Crystal record: Pt2NiSi (Fmmm)

This crystal was derived from Pt2NiGe (Fmmm) by replacing Ge by Si.

Method
VASP relaxed the cell in r2SCAN, with PBE PAW potentials (Si, Ni, Pt), a 500 eV cutoff, Gaussian smearing of 0.1 eV. That geometry also served for MS1 (VASP). A copy was also relaxed with PBEsol (VASP) and the machine-learned potential PET-OMat-S.

Computing times, on virtual CPUs of a shared Intel Xeon server
Method | k-points | One run
r2SCAN (VASP) | 9×9×9 | not given
r2SCAN (GPAW) | 9×9×9 | 6.4 min on 8 CPUs
PBEsol (VASP) | 9×9×9 | not given
MS1 (VASP) | 9×9×9 | not given
PET-OMat-S | n/a | under 1 s on 1 CPU
One run is the wall time to compute the 8-atom cell from scratch, at fixed geometry with those k-points, plus any analysis of its bands, orbitals and charges, which differs between methods.

The properties listed below are for a state with no moment on Ni. MS1 is a meta-GGA “made simple”, with one fitted parameter. The density of states is a broadened average over interpolated bands, and can be 20% or more from the value at the Fermi level itself. A review of the runs doubts the density of states, as the average over energy may be far from the value at the Fermi level itself, and can even change the other way.

Properties
Property | Method and value
Formation energy (eV/atom) | r2SCAN gives −0.513, PBEsol gives −0.568, PET-OMat-S gives −0.500
Volume per atom (Å³) | r2SCAN gives 13.31, PBEsol gives 13.11, PET-OMat-S gives 13.61
Density of states within 0.4 eV of E_F (states/eV per atom) | r2SCAN gives 0.49, PBEsol gives 0.51, MS1 gives 0.53

It has no band gap in r2SCAN, and the states at the Fermi level are mainly Ni d and Pt d.

Stability
At 0 K, PET-OMat-S finds a vibration that is very soft or unstable.

Structure
data_Pt2NiSi
_symmetry_space_group_name_H-M 'Fmmm'
_symmetry_Int_Tables_number 69
_cell_length_a 7.282
_cell_length_b 7.535
_cell_length_c 7.764
_cell_angle_alpha 90
_cell_angle_beta 90
_cell_angle_gamma 90
loop_
_atom_site_label
_atom_site_fract_x
_atom_site_fract_y
_atom_site_fract_z
Ni1 0 0.3172 0
Si1 0 0 0.2605
Pt1 0.25 0.25 0.25
Pt2 0.1898 0 0